Orthorhombic MgMnSn2H6 from first principles

This crystal was built from MgCoSn2H6 (Amm2; itself made from ZrCoH3 by substitution) by replacing Co by Mn.

We optimised the atoms and lattice with plane-wave PBE in GPAW, keeping the symmetry. For comparison we relaxed it with the machine-learned potential MACE-MPA-0.

Computing times, on virtual CPUs of a shared server
Method | k-points | One run
PBE (GPAW) | 6×11×11 | 7.4 min on 8 CPUs
MACE-MPA-0 | n/a | under 1 s on 1 CPU
One run is the wall time to compute the 10-atom cell from scratch, at fixed geometry with those k-points, plus any analysis of its bands, orbitals and charges, which differs between methods.

A machine-learned potential finds that this structure, once disturbed, distorts and gains at least 109 meV per atom. The density of states is a broadened average over interpolated bands, and can be 20% or more from the value at the Fermi level itself. The formation energy's elemental references include antiferromagnetic fcc Mn. The spins were started parallel, and another order may lie lower.

The crystal is orthorhombic (Amm2). Its primitive cell in JSON:
{"lattice_angstrom": [[5.4477, 0.0, 0.0], [0.0, 1.6061, 6.9346], [0.0, -1.6061, 6.9346]], "species": ["H", "H", "H", "H", "H", "H", "Mg", "Mn", "Sn", "Sn"], "fractional": [[0.5, 0.4094, 0.4094], [0.4227, 0.8173, 0.8173], [0.5773, 0.8173, 0.8173], [0.7671, 0.231, 0.231], [0.2329, 0.231, 0.231], [0.0, 0.5971, 0.5971], [0.0, 0.0249, 0.0249], [0.5, 0.939, 0.939], [0.0, 0.327, 0.327], [0.5, 0.6059, 0.6059]]}

At 0 K, MACE-MPA-0 finds it unstable, with imaginary vibration at the zone centre (down to 162i cm⁻¹). In PBE it is unstable against its elements.

Formation energy (eV/atom): PBE gives 0.312, MACE-MPA-0 gives 0.209
Spin moment per atom (μB): PBE gives 0.25
Volume per atom (Å³): PBE gives 12.14, MACE-MPA-0 gives 13.62
Density of states at E_F (states/eV per atom): PBE gives 0.24

It has no band gap in PBE.